Computed properties of WRhPtNi (I-4m2)

The starting structure is a calculated one from the Alexandria database (agm005181716).

How was it computed?
The geometry is from r2SCAN (our DFT code, 500 eV cutoff) under symmetry constraints. Single-point runs followed with the hybrid HSE06 (our DFT code). Values from PBEsol (our DFT code) and the machine-learned potential MACE-MPA-0 follow a separate relaxation.

Computing times, on virtual CPUs of a shared AMD EPYC server
Method | k-points | One run
r2SCAN (our DFT code) | 13×13×13 | 77 s on 1 CPU
r2SCAN (VASP) | 13×13×13 | not given
PBEsol (our DFT code) | 13×13×13 | 61 s on 1 CPU
r2SCAN-L (VASP) | 13×13×13 | not given
r2SCAN (our DFT code, second run) | 13×13×13 | 49 s on 1 CPU
HSE06 (our DFT code) | 12×12×12 | 67 s on 12 CPUs
MACE-MPA-0 | n/a | under 1 s on 1 CPU
One run is the wall time to compute the 4-atom cell from scratch, at fixed geometry with those k-points, plus any analysis of its bands, orbitals and charges, which differs between methods.

The properties listed below are for a state with no moment on Ni. HSE06 tends to make a metal's bands too wide and its moments too large, so a GGA is often nearer to measurement. The density of states is a broadened average over interpolated bands, and can be 20% or more from the value at the Fermi level itself.

What does the calculation predict?
Formation energy (eV/atom): r2SCAN gives −0.253, PBEsol gives −0.282, MACE-MPA-0 gives −0.266
Volume per atom (Å³): r2SCAN gives 13.70, PBEsol gives 13.53, MACE-MPA-0 gives 14.13
Bulk modulus (GPa): PBEsol gives 307, MACE-MPA-0 gives 292
Density of states at E_F (states/eV per atom): r2SCAN gives 0.59, HSE06 gives 0.38, PBEsol gives 0.64
Shear modulus (GPa): PBEsol gives 141, MACE-MPA-0 gives 125
Debye temperature from elasticity (K): PBEsol gives 407, MACE-MPA-0 gives 386
Highest phonon at Γ (cm⁻¹): PBEsol gives 231, MACE-MPA-0 gives 219

It has no band gap in r2SCAN. It has none in HSE06 either.

What is known of its stability?
At 0 K, PBEsol finds no imaginary vibration at the zone centre.

Where are the atoms?
The crystal is tetragonal (I-4m2). Its primitive cell in POSCAR format:
WRhPtNi
1.0
-1.904 1.904 3.778
1.904 -1.904 3.778
1.904 1.904 -3.778
Ni Rh W Pt
1 1 1 1
Direct
0.5 0.5 0
0.25 0.75 0.5
0 0 0
0.75 0.25 0.5